Cu2MnSiSSe3 (Cm)

This crystal was modelled from Cu2CdSiSSe3 (Cm) by replacing Cd by Mn.

Method
VASP relaxed the cell in r2SCAN, with PBE PAW potentials (Si, S, Mn_pv, Cu, Se), a 500 eV cutoff, Gaussian smearing of 0.02 eV. That geometry also served for the hybrid HSE06 (VASP). A copy was also relaxed with PBEsol (VASP).

Computing times, on virtual CPUs of a shared AMD EPYC server
Method | k-points | One run
r2SCAN (VASP) | 5×5×5 | not given
PBEsol (VASP) | 5×5×5 | not given
TPSS (VASP) | 5×5×5 | not given
TASK (VASP) | 5×5×5 | not given
PBE0 (VASP) | 3×3×3 | not given
HSE06 (VASP) | 3×3×3 | not given
PBEsol+DMFT (w2dynamics) | 6×6×6 | 13 min on 8 CPUs
One run is the wall time to compute the 8-atom cell from scratch, at fixed geometry with those k-points, plus any analysis of its bands, orbitals and charges, which differs between methods. DMFT's k-points and times are for primitive cells, which can have fewer atoms, and one run covers its bands and all the iterations of its loop.

The formation energy's elemental references include antiferromagnetic fcc Mn and the S8 molecule. Bulk Cu2MnSiSSe3 was computed with parallel spins. At its relaxed geometry under PBEsol, one antiparallel start ends within 15 meV per magnetic atom, so the true order is left open.

Structure
The crystal is monoclinic, Cm (No. 8), with a = 7.860 Å, b = 7.882 Å, c = 6.623 Å, β = 125.9°. Its sites are Si 2a (0.000, 0, 0.516); S 2a (0.901, 0, 0.759); Cu 4b (0.498, 0.264, 0.999); Se 2a (0.361, 0, 0.771), 4b (0.377, 0.267, 0.260); Mn 2a (0.520, 0, 0.527).

Stability
At 0 K, PBEsol finds no imaginary vibration at the zone centre.

Properties
Band gap (eV): r2SCAN gives 0.98, HSE06 gives 2.03, PBEsol gives 0.18
Formation energy (eV/atom): r2SCAN gives −0.569, PBEsol gives −0.348
Spin moment per atom (μB): r2SCAN gives 0.62, HSE06 gives 0.62, PBEsol gives 0.62
Volume per atom (Å³): r2SCAN gives 20.77, PBEsol gives 20.19

In r2SCAN the valence edge is mainly Cu d and Se p; the conduction edge is mainly Mn d. PBE0 typically makes a semiconductor's gap 0.5 eV too wide. The hybrid PBE0 in the program VASP disagrees on the band gap, giving 2.69 eV. Dynamical mean-field theory (PBEsol+DMFT in w2dynamics; U = 6 eV and J = 0.76 eV on Mn d; a static U of 3 eV on S p and 3 eV on Se p) describes the paramagnet at 600 K. Such results depend on U and J, and a gap is typically 0.6 eV off. The paramagnet is an insulator, whose gap is set by a wide band with few states. It has a gap of about 1.6 eV and unscreened d moments of up to 4.8 μB.